Relaxed structures: Ge4SiC3

Hydrostatic pressure was applied to Ge4SiC3. The atoms and the lattice relaxed at each pressure.

Ge4SiC3 (P3m1), unstable to distortion according to a learned potential, relaxed in PBEsol (GPAW):
{"group": "P3m1", "cell": {"a": 3.448, "c": 11.721}, "sites": [["C", "1a", 0, 0, 0.0797], ["C", "1a", 0, 0, 0.9528], ["C", "1b", "1/3", "2/3", 0.1207], ["Ge", "1a", 0, 0, 0.5847], ["Ge", "1b", "1/3", "2/3", 0.288], ["Ge", "1c", "2/3", "1/3", 0.6895], ["Ge", "1c", "2/3", "1/3", 0.9], ["Si", "1a", 0, 0, 0.3845]]}

Ge4SiC3 (P3m1), unstable to distortion according to a learned potential, relaxed in r2SCAN (VASP):
{"group": "P3m1", "cell": {"a": 3.517, "c": 11.566}, "sites": [["C", "1a", 0, 0, 0.079], ["C", "1a", 0, 0, 0.9511], ["C", "1b", "1/3", "2/3", 0.1232], ["Ge", "1a", 0, 0, 0.5869], ["Ge", "1b", "1/3", "2/3", 0.2934], ["Ge", "1c", "2/3", "1/3", 0.6849], ["Ge", "1c", "2/3", "1/3", 0.8973], ["Si", "1a", 0, 0, 0.3842]]}

Ge4SiC3 (P3m1), unstable to distortion according to a learned potential, relaxed in PBE (CP2K):
{"group": "P3m1", "cell": {"a": 3.524, "c": 11.758}, "sites": [["C", "1a", 0, 0, 0.0797], ["C", "1a", 0, 0, 0.9539], ["C", "1b", "1/3", "2/3", 0.123], ["Ge", "1a", 0, 0, 0.5847], ["Ge", "1b", "1/3", "2/3", 0.2912], ["Ge", "1c", "2/3", "1/3", 0.6858], ["Ge", "1c", "2/3", "1/3", 0.899], ["Si", "1a", 0, 0, 0.3827]]}

Ge4SiC3 (P3m1), at 1.5 GPa, relaxed in PBEsol (GPAW):
{"group": "P3m1", "cell": {"a": 2.802, "c": 15.441}, "sites": [["C", "1a", 0, 0, 0.0697], ["C", "1a", 0, 0, 0.9733], ["C", "1b", "1/3", "2/3", 0.1017], ["Ge", "1a", 0, 0, 0.5666], ["Ge", "1b", "1/3", "2/3", 0.2352], ["Ge", "1c", "2/3", "1/3", 0.7441], ["Ge", "1c", "2/3", "1/3", 0.9081], ["Si", "1a", 0, 0, 0.4013]]}

Ge4SiC3 (P3m1), at 1.5 GPa, relaxed in r2SCAN (VASP):
{"group": "P3m1", "cell": {"a": 2.826, "c": 15.926}, "sites": [["C", "1a", 0, 0, 0.0663], ["C", "1a", 0, 0, 0.9726], ["C", "1b", "1/3", "2/3", 0.0986], ["Ge", "1a", 0, 0, 0.5635], ["Ge", "1b", "1/3", "2/3", 0.2277], ["Ge", "1c", "2/3", "1/3", 0.7539], ["Ge", "1c", "2/3", "1/3", 0.9117], ["Si", "1a", 0, 0, 0.4057]]}

Ge4SiC3 (P3m1), at 1.5 GPa, relaxed in PBE (CP2K):
{"group": "P3m1", "cell": {"a": 2.845, "c": 15.819}, "sites": [["C", "1a", 0, 0, 0.0675], ["C", "1a", 0, 0, 0.9729], ["C", "1b", "1/3", "2/3", 0.0996], ["Ge", "1a", 0, 0, 0.5653], ["Ge", "1b", "1/3", "2/3", 0.2313], ["Ge", "1c", "2/3", "1/3", 0.749], ["Ge", "1c", "2/3", "1/3", 0.9111], ["Si", "1a", 0, 0, 0.4033]]}
